Relaxed structures: MoO2

One point defect at a time was put into MoO2: Mo vacancy; O interstitial; H interstitial. The perfect cell has 24 atoms. Its lattice was held, and the atoms relaxed.

A neutral O interstitial in MoO2 (P42/mnm), 24-atom cell, spin-polarized, relaxed in PBE (VASP):
{"group": "I-4", "cell": {"a": 6.605, "c": 12.8}, "sites": [["Mo", "8g", 0.2199, 0.7646, 0.0437], ["Mo", "8g", 0.2331, 0.2357, 0.6861], ["O", "2a", 0, 0, 0], ["O", "8g", 0.0345, 0.7493, 0.4356], ["O", "8g", 0.0403, 0.6894, 0.9184], ["O", "8g", 0.0484, 0.7499, 0.1825], ["O", "8g", 0.0631, 0.7633, 0.6945]]}

A neutral H interstitial in MoO2 (P42/mnm), 24-atom cell, spin-polarized, relaxed in PBE (VASP):
25
Lattice="-4.6704 4.6704 0 -4.6704 -4.6704 0 4.6704 0 6.4002" pbc="T T T"
O -5.571 -3.703 0.002
O -3.801 3.752 0
Mo -4.708 0.026 1.511
O -3.196 -3.272 1.59
O -6.155 -1.376 1.579
O -1.451 -1.381 1.596
Mo -0.008 0.036 1.588
O -3.247 1.407 1.585
Mo -2.201 -2.409 3.179
H -4.568 -1.918 3.179
O -3.934 -1.15 3.179
O 0.854 -0.904 3.179
O -5.5 0.903 3.179
O -0.869 1.024 3.179
Mo -2.404 2.362 3.179
O -1.451 -1.381 4.763
Mo -4.708 0.026 4.847
Mo -0.008 0.036 4.77
O -3.247 1.407 4.773
O 1.475 1.399 4.769
O -1.484 3.294 4.78
Mo -2.356 -2.313 6.378
Mo 2.315 -2.313 6.381
O 0.87 -0.919 6.358
O -0.901 0.968 6.357
